Tetragonal MoRh2Al from first principles

The starting structure is a calculated one from the Open Quantum Materials Database.

Method
r2SCAN: meta-GGA DFT (our DFT code), gave the structure
PBEsol: plane-wave DFT (our DFT code), relaxed for itself

Computing times, on virtual CPUs of a shared AMD EPYC server
Method | k-points | One run
r2SCAN (our DFT code) | 12×12×5 | 23 s on 1 CPU
PBEsol (our DFT code) | 12×12×5 | 13 s on 1 CPU
r2SCAN+rVV10 (our DFT code) | 12×12×5 | 11 s on 1 CPU
HSE06 (our DFT code) | 10×10×4 | 41 s on 2 CPUs
One run is the wall time to compute the 4-atom cell from scratch, at fixed geometry with those k-points, plus any analysis of its bands, orbitals and charges, which differs between methods.

The plasma energy is the unscreened one, from the bands' slopes on the Fermi surface, which was sampled on a fine grid of its own, and not on the k-mesh. It is not the plasmon's energy, which is shifted by transitions between bands. Among metals that have been measured, Drude fits to optical data mostly come within 10% of such values for simple and noble metals. They are up to about 40% lower for transition metals and their compounds, and lower still for strongly correlated ones. The mean over directions is a root mean square. The resistivity is only the part that phonons cause in a perfect, ordered crystal, by the Boltzmann equation with harmonic phonons and no thermal expansion. In tests, half of 74 compounds measured 1.1 to 2 times r2SCAN's value, or 1.2 to 2.1 times PBEsol's, in part from their defects. A quarter measured more, carbides often several times as much, and a few about a third less than was computed. The mean over directions is the inverse of the mean conductivity, and is near a polycrystal's value.

Properties
Property | Method and value
Formation energy (eV/atom) | r2SCAN gives −0.655, PBEsol gives −0.625
Volume per atom (Å³) | r2SCAN gives 13.85, PBEsol gives 13.70
Resistivity from phonons at 300 K (mean over directions), in μΩ cm | PBEsol gives 8.85
Drude plasma energy (mean over directions), in eV | r2SCAN gives 5.25, PBEsol gives 5.20

It has no band gap in r2SCAN, and the states at the Fermi level are mainly Mo d and Rh d. It has none in HSE06 either. MN12-L in the program VASP has no result, as it failed a test of convergence.

Stability
At 0 K, r2SCAN finds an imaginary vibration in a supercell of 576 atoms, which may only come from too few k-points, though PBEsol finds no imaginary vibration in a supercell of 200 atoms.

Structure
data_MoRh2Al
_symmetry_space_group_name_H-M 'P4/mmm'
_symmetry_Int_Tables_number 123
_cell_length_a 2.824
_cell_length_b 2.824
_cell_length_c 6.949
_cell_angle_alpha 90
_cell_angle_beta 90
_cell_angle_gamma 90
loop_
_atom_site_label
_atom_site_fract_x
_atom_site_fract_y
_atom_site_fract_z
Al1 0.5 0.5 0.5
Mo1 0.5 0.5 0
Rh1 0 0 0.2697